Crystal record: CdMn2ZnSe4 (Pm)

CdMn2ZnSe4 was built from CdMn2ZnTe4 (Pm; itself made from CdMnTe2 by substitution) by replacing Te by Se.

How was it computed?
PBE: plane-wave DFT (VASP), gave the structure
HSE06: hybrid DFT (VASP), at the PBE geometry
MACE-MPA-0: machine-learned potential, relaxed for itself

Computing times, on virtual CPUs of a shared server
Method | k-points | One run
PBE (VASP) | 4×6×4 | 2.7 min on 8 CPUs
HSE06 (VASP) | 2×3×2 | 8.9 min on 8 CPUs
MACE-MPA-0 | n/a | under 1 s on 1 CPU
One run is the wall time to compute the 8-atom cell from scratch, at fixed geometry with those k-points, plus any analysis of its bands, orbitals and charges, which differs between methods.

The formation energy's elemental references include antiferromagnetic fcc Mn. Bulk CdMn2ZnSe4 was computed with parallel spins. At its relaxed geometry under PBE, one antiparallel start ends about 105 meV per magnetic atom lower, so the moment, gap and stability given are not the ground state's.

What does the calculation predict?
Property | Method and value
Band gap (eV) | PBE gives 0.14, HSE06 gives 1.52
Formation energy (eV/atom) | PBE gives −0.520, MACE-MPA-0 gives −0.549
Spin moment per atom (μB) | PBE gives 1.25, HSE06 gives 1.25
Volume per atom (Å³) | PBE gives 26.19, MACE-MPA-0 gives 26.52

The PBE gap is so narrow that the bands may be crossed or inverted.

What is known of its stability?
At 0 K, MACE-MPA-0 finds no imaginary vibration in a supercell of 16 atoms.

Where are the atoms?
The crystal is monoclinic (Pm). Its primitive cell in JSON:
{"lattice_angstrom": [[7.2465, 0.0, -0.011], [0.0, 4.2013, 0.0], [-2.4585, 0.0, 6.8865]], "species": ["Mn", "Mn", "Zn", "Cd", "Se", "Se", "Se", "Se"], "fractional": [[0.5022, 0.0, 0.5033], [0.5005, 0.5, 0.9979], [0.9993, 0.0, 0.9993], [0.9989, 0.5, 0.5018], [0.6308, 0.0, 0.877], [0.1328, 0.0, 0.3614], [0.6094, 0.5, 0.3687], [0.1261, 0.5, 0.8905]]}